Relaxed structures: Cs2CdSnCl6

In Cs2CdSnCl6, one Cl atom in 18 was replaced by S, Br or I. All runs used one cell of 30 atoms, in which the atoms and the lattice relaxed.

Cs2CdSnCl6 (Fm-3m), relaxed in r2SCAN:
{"group": "Fm-3m", "cell": {"a": 10.826}, "sites": [["Cd", "4a", 0, 0, 0], ["Cl", "24e", 0, 0, 0.2426], ["Cs", "8c", 0.25, 0.25, 0.25], ["Sn", "4b", 0, 0, 0.5]]}

Cs2CdSnCl6 (Fm-3m), relaxed in r2SCAN+D3(BJ):
{"group": "Fm-3m", "cell": {"a": 10.767}, "sites": [["Cd", "4a", 0, 0, 0], ["Cl", "24e", 0, 0, 0.2427], ["Cs", "8c", 0.25, 0.25, 0.25], ["Sn", "4b", 0, 0, 0.5]]}

S substituting for Cl in Cs2CdSnCl6 (Fm-3m), 1 in 18, relaxed in r2SCAN:
30
Lattice="0 -5.3778 -5.3778 0 -5.3778 5.3778 -16.0907 0 5.3778" pbc="T T T"
Cl -0.05 -5.378 -2.756
Cl -5.355 -5.378 -2.611
Cl -0.05 -8.134 0
Cl -5.355 -7.989 0
Cd -15.97 -5.378 0
S -13.382 -5.378 0
Sn -10.997 -5.378 0
Cl -8.053 -5.378 0
Cd -5.452 -5.378 0
Cl -2.757 -5.378 0
Sn -0.042 -5.378 0
Cl -5.355 -2.767 0
Cl -0.05 -2.622 0
Cl -5.355 -5.378 2.611
Cs -13.429 -8.067 2.689
Cs -8.039 -8.067 2.689
Cs -2.677 -8.067 2.689
Cl -10.648 -5.378 2.697
Cs -13.429 -2.689 2.689
Cs -8.039 -2.689 2.689
Cs -2.677 -2.689 2.689
Cl -0.05 -5.378 2.756
Cl -10.648 -8.058 5.378
Cl -13.263 -5.378 5.378
Cd -10.711 -5.378 5.378
Cl -8.142 -5.378 5.378
Sn -5.314 -5.378 5.378
Cl -2.592 -5.378 5.378
Cl -10.648 -2.697 5.378
Cl -10.648 -5.378 8.058

S substituting for Cl in Cs2CdSnCl6 (Fm-3m), 1 in 18, relaxed in PBEsol:
30
Lattice="0 -5.3256 -5.3256 0 -5.3256 5.3256 -15.8966 0 5.3256" pbc="T T T"
Cl -0.044 -5.326 -2.718
Cl -5.303 -5.326 -2.592
Cl -0.044 -8.044 0
Cl -5.303 -7.917 0
Cd -15.78 -5.326 0
S -13.24 -5.326 0
Sn -10.845 -5.326 0
Cl -7.965 -5.326 0
Cd -5.389 -5.326 0
Cl -2.744 -5.326 0
Sn -0.035 -5.326 0
Cl -5.303 -2.734 0
Cl -0.044 -2.607 0
Cl -5.303 -5.326 2.592
Cs -13.266 -7.988 2.663
Cs -7.951 -7.988 2.663
Cs -2.639 -7.988 2.663
Cl -10.508 -5.326 2.69
Cl -0.044 -5.326 2.718
Cs -13.266 -2.663 2.663
Cs -7.951 -2.663 2.663
Cs -2.639 -2.663 2.663
Cl -10.508 -7.961 5.326
Cl -13.134 -5.326 5.326
Cd -10.584 -5.326 5.326
Cl -8.011 -5.326 5.326
Sn -5.26 -5.326 5.326
Cl -2.535 -5.326 5.326
Cl -10.508 -2.69 5.326
Cl -10.508 -5.326 7.961

S substituting for Cl in Cs2CdSnCl6 (Fm-3m), 1 in 18, relaxed in r2SCAN+D3(BJ):
30
Lattice="0 -5.3482 -5.3482 0 -5.3482 5.3482 -15.987 0 5.3482" pbc="T T T"
Cl -0.051 -5.348 -2.736
Cl -5.328 -5.348 -2.599
Cl -0.051 -8.084 0
Cl -5.328 -7.948 0
Cd -15.865 -5.348 0
S -13.298 -5.348 0
Sn -10.913 -5.348 0
Cl -8.012 -5.348 0
Cd -5.416 -5.348 0
Cl -2.748 -5.348 0
Sn -0.037 -5.348 0
Cl -5.328 -2.749 0
Cl -0.051 -2.612 0
Cl -5.328 -5.348 2.599
Cs -13.345 -8.022 2.674
Cs -7.986 -8.022 2.674
Cs -2.66 -8.022 2.674
Cl -10.573 -5.348 2.688
Cl -0.051 -5.348 2.736
Cs -13.345 -2.674 2.674
Cs -7.986 -2.674 2.674
Cs -2.66 -2.674 2.674
Cl -10.573 -8.008 5.348
Cl -13.189 -5.348 5.348
Cd -10.64 -5.348 5.348
Cl -8.074 -5.348 5.348
Sn -5.282 -5.348 5.348
Cl -2.565 -5.348 5.348
Cl -10.573 -2.688 5.348
Cl -10.573 -5.348 8.008

Br substituting for Cl in Cs2CdSnCl6 (Fm-3m), 1 in 18, relaxed in r2SCAN:
30
Lattice="0 -5.4128 -5.4128 0 -5.4128 5.4128 -16.381 0 5.4128" pbc="T T T"
Cl -0.073 -5.413 -2.782
Cl -5.448 -5.413 -2.623
Cl -0.073 -8.194 0
Cl -5.448 -8.036 0
Br -13.738 -5.413 0
Sn -10.821 -5.413 0
Cl -8.063 -5.413 0
Cd -5.426 -5.413 0
Cl -2.79 -5.413 0
Sn -0.02 -5.413 0
Cl -5.448 -2.79 0
Cl -0.073 -2.631 0
Cl -5.448 -5.413 2.623
Cs -13.641 -8.119 2.706
Cs -8.173 -8.119 2.706
Cs -2.742 -8.119 2.706
Cs -13.641 -2.706 2.706
Cs -8.173 -2.706 2.706
Cs -2.742 -2.706 2.706
Cl -10.875 -5.413 2.787
Cl -0.073 -5.413 2.782
Cl -10.875 -8.039 5.413
Cl -13.545 -5.413 5.413
Cd -10.914 -5.413 5.413
Cl -8.266 -5.413 5.413
Sn -5.485 -5.413 5.413
Cl -2.705 -5.413 5.413
Cd -0.102 -5.413 5.413
Cl -10.875 -2.787 5.413
Cl -10.875 -5.413 8.039

Br substituting for Cl in Cs2CdSnCl6 (Fm-3m), 1 in 18, relaxed in PBEsol:
30
Lattice="0 -5.3588 -5.3588 0 -5.3588 5.3588 -16.2156 0 5.3588" pbc="T T T"
Cl -0.065 -5.359 -2.752
Cl -5.395 -5.359 -2.6
Cl -0.065 -8.111 0
Cl -5.395 -7.959 0
Br -13.595 -5.359 0
Sn -10.714 -5.359 0
Cl -7.981 -5.359 0
Cd -5.369 -5.359 0
Cl -2.762 -5.359 0
Sn -0.011 -5.359 0
Cl -5.395 -2.758 0
Cl -0.065 -2.607 0
Cl -5.395 -5.359 2.6
Cs -13.503 -8.038 2.679
Cs -8.09 -8.038 2.679
Cs -2.711 -8.038 2.679
Cs -13.503 -2.679 2.679
Cs -8.09 -2.679 2.679
Cs -2.711 -2.679 2.679
Cl -10.772 -5.359 2.757
Cl -0.065 -5.359 2.752
Cl -10.772 -7.96 5.359
Cl -13.42 -5.359 5.359
Cd -10.807 -5.359 5.359
Cl -8.185 -5.359 5.359
Sn -5.431 -5.359 5.359
Cl -2.679 -5.359 5.359
Cd -0.099 -5.359 5.359
Cl -10.772 -2.757 5.359
Cl -10.772 -5.359 7.96

Br substituting for Cl in Cs2CdSnCl6 (Fm-3m), 1 in 18, relaxed in r2SCAN+D3(BJ):
30
Lattice="0 -5.3839 -5.3839 0 -5.3839 5.3839 -16.2898 0 5.3839" pbc="T T T"
Cl -0.07 -5.384 -2.766
Cl -5.417 -5.384 -2.611
Cl -0.07 -8.15 0
Cl -5.417 -7.995 0
Br -13.658 -5.384 0
Sn -10.761 -5.384 0
Cl -8.016 -5.384 0
Cd -5.393 -5.384 0
Cl -2.772 -5.384 0
Sn -0.015 -5.384 0
Cl -5.417 -2.773 0
Cl -0.07 -2.618 0
Cl -5.417 -5.384 2.611
Cs -13.568 -8.076 2.692
Cs -8.128 -8.076 2.692
Cs -2.727 -8.076 2.692
Cs -13.568 -2.692 2.692
Cs -8.128 -2.692 2.692
Cs -2.727 -2.692 2.692
Cl -10.818 -5.384 2.771
Cl -0.07 -5.384 2.766
Cl -10.818 -7.997 5.384
Cl -13.474 -5.384 5.384
Cd -10.856 -5.384 5.384
Cl -8.222 -5.384 5.384
Sn -5.455 -5.384 5.384
Cl -2.691 -5.384 5.384
Cd -0.1 -5.384 5.384
Cl -10.818 -2.771 5.384
Cl -10.818 -5.384 7.997

I substituting for Cl in Cs2CdSnCl6 (Fm-3m), 1 in 18, relaxed in r2SCAN:
30
Lattice="0 -5.4202 -5.4202 0 -5.4202 5.4202 -16.5958 0 5.4202" pbc="T T T"
Cl -0.204 -5.42 -2.776
Cl -5.503 -5.42 -2.621
Cl -0.204 -8.197 0
Cl -5.503 -8.041 0
I -13.941 -5.42 0
Sn -10.834 -5.42 0
Cl -8.109 -5.42 0
Cd -5.462 -5.42 0
Cl -2.8 -5.42 0
Sn -0.079 -5.42 0
Cl -5.503 -2.799 0
Cl -0.204 -2.644 0
Cl -5.503 -5.42 2.621
Cs -13.761 -8.13 2.71
Cs -8.254 -8.13 2.71
Cs -2.804 -8.13 2.71
Cs -13.761 -2.71 2.71
Cs -8.254 -2.71 2.71
Cs -2.804 -2.71 2.71
Cl -10.936 -5.42 2.788
Cl -0.204 -5.42 2.776
Cl -10.936 -8.052 5.42
Cl -13.65 -5.42 5.42
Cd -11.037 -5.42 5.42
Cl -8.365 -5.42 5.42
Sn -5.587 -5.42 5.42
Cl -2.826 -5.42 5.42
Cd -0.246 -5.42 5.42
Cl -10.936 -2.788 5.42
Cl -10.936 -5.42 8.052

I substituting for Cl in Cs2CdSnCl6 (Fm-3m), 1 in 18, relaxed in PBEsol:
30
Lattice="0 -5.3649 -5.3649 0 -5.3649 5.3649 -16.411 0 5.3649" pbc="T T T"
Cl -0.181 -5.365 -2.747
Cl -5.452 -5.365 -2.6
Cl -0.181 -8.112 0
Cl -5.452 -7.965 0
I -13.778 -5.365 0
Sn -10.718 -5.365 0
Cl -8.014 -5.365 0
Cd -5.391 -5.365 0
Cl -2.777 -5.365 0
Sn -0.046 -5.365 0
Cl -5.452 -2.765 0
Cl -0.181 -2.618 0
Cl -5.452 -5.365 2.6
Cs -13.596 -8.047 2.682
Cs -8.151 -8.047 2.682
Cs -2.754 -8.047 2.682
Cl -0.181 -5.365 2.747
Cs -13.596 -2.682 2.682
Cs -8.151 -2.682 2.682
Cs -2.754 -2.682 2.682
Cl -10.841 -5.365 2.76
Cl -10.841 -7.97 5.365
Cl -13.538 -5.365 5.365
Cd -10.929 -5.365 5.365
Cl -8.284 -5.365 5.365
Sn -5.53 -5.365 5.365
Cl -2.792 -5.365 5.365
Cd -0.237 -5.365 5.365
Cl -10.841 -2.76 5.365
Cl -10.841 -5.365 7.97

I substituting for Cl in Cs2CdSnCl6 (Fm-3m), 1 in 18, relaxed in r2SCAN+D3(BJ):
30
Lattice="0 -5.3913 -5.3913 0 -5.3913 5.3913 -16.497 0 5.3913" pbc="T T T"
Cl -0.192 -5.391 -2.761
Cl -5.469 -5.391 -2.61
Cl -0.192 -8.152 0
Cl -5.469 -8.001 0
I -13.849 -5.391 0
Sn -10.768 -5.391 0
Cl -8.053 -5.391 0
Cd -5.421 -5.391 0
Cl -2.782 -5.391 0
Sn -0.059 -5.391 0
Cl -5.469 -2.781 0
Cl -0.192 -2.63 0
Cl -5.469 -5.391 2.61
Cs -13.698 -8.087 2.696
Cs -8.201 -8.087 2.696
Cs -2.789 -8.087 2.696
Cs -13.698 -2.696 2.696
Cs -8.201 -2.696 2.696
Cs -2.789 -2.696 2.696
Cl -10.881 -5.391 2.773
Cl -0.192 -5.391 2.761
Cl -10.881 -8.009 5.391
Cl -13.588 -5.391 5.391
Cd -10.977 -5.391 5.391
Cl -8.319 -5.391 5.391
Sn -5.556 -5.391 5.391
Cl -2.807 -5.391 5.391
Cd -0.24 -5.391 5.391
Cl -10.881 -2.773 5.391
Cl -10.881 -5.391 8.009
